Relaxed structures: K2NaRhF6

In K2NaRhF6, every K atom was replaced by Rb or Tl. Each began in the structure of K2NaRhF6, and the atoms and the lattice relaxed within its symmetry.

K2NaRhF6 (Fm-3m), relaxed in LDA (Quantum ESPRESSO):
{"group": "Fm-3m", "cell": {"a": 8.16}, "sites": [["F", "24e", 0, 0, 0.2389], ["K", "8c", 0.25, 0.25, 0.25], ["Na", "4b", 0, 0, 0.5], ["Rh", "4a", 0, 0, 0]]}

K2NaRhF6 (Fm-3m), relaxed in r2SCAN+rVV10 (VASP):
{"group": "Fm-3m", "cell": {"a": 8.271}, "sites": [["F", "24e", 0, 0, 0.2389], ["K", "8c", 0.25, 0.25, 0.25], ["Na", "4b", 0, 0, 0.5], ["Rh", "4a", 0, 0, 0]]}

Rb2NaRhF6 (Fm-3m), relaxed in PBEsol (VASP):
{"group": "Fm-3m", "cell": {"a": 8.467}, "sites": [["F", "24e", 0, 0, 0.234], ["Na", "4b", 0, 0, 0.5], ["Rb", "8c", 0.25, 0.25, 0.25], ["Rh", "4a", 0, 0, 0]]}

Rb2NaRhF6 (Fm-3m), relaxed in LDA (Quantum ESPRESSO):
{"group": "Fm-3m", "cell": {"a": 8.276}, "sites": [["F", "24e", 0, 0, 0.2367], ["Na", "4b", 0, 0, 0.5], ["Rb", "8c", 0.25, 0.25, 0.25], ["Rh", "4a", 0, 0, 0]]}

Tl2NaRhF6 (Fm-3m), relaxed in PBEsol (VASP):
{"group": "Fm-3m", "cell": {"a": 8.461}, "sites": [["F", "24e", 0, 0, 0.234], ["Na", "4b", 0, 0, 0.5], ["Rh", "4a", 0, 0, 0], ["Tl", "8c", 0.25, 0.25, 0.25]]}

Tl2NaRhF6 (Fm-3m), relaxed in LDA (Quantum ESPRESSO):
{"group": "Fm-3m", "cell": {"a": 8.291}, "sites": [["F", "24e", 0, 0, 0.2363], ["Na", "4b", 0, 0, 0.5], ["Rh", "4a", 0, 0, 0], ["Tl", "8c", 0.25, 0.25, 0.25]]}

Tl2NaRhF6 (Fm-3m), relaxed in r2SCAN+rVV10 (VASP):
{"group": "Fm-3m", "cell": {"a": 8.41}, "sites": [["F", "24e", 0, 0, 0.2363], ["Na", "4b", 0, 0, 0.5], ["Rh", "4a", 0, 0, 0], ["Tl", "8c", 0.25, 0.25, 0.25]]}

Rb2NaRhF6 (Fm-3m), held on the lattice of K2NaRhF6, relaxed in PBEsol (VASP):
{"group": "Fm-3m", "cell": {"a": 8.346}, "sites": [["F", "24e", 0, 0, 0.2363], ["Na", "4b", 0, 0, 0.5], ["Rb", "8c", 0.25, 0.25, 0.25], ["Rh", "4a", 0, 0, 0]]}

Rb2NaRhF6 (Fm-3m), held on the lattice of K2NaRhF6, relaxed in LDA (Quantum ESPRESSO):
{"group": "Fm-3m", "cell": {"a": 8.162}, "sites": [["F", "24e", 0, 0, 0.2388], ["Na", "4b", 0, 0, 0.5], ["Rb", "8c", 0.25, 0.25, 0.25], ["Rh", "4a", 0, 0, 0]]}
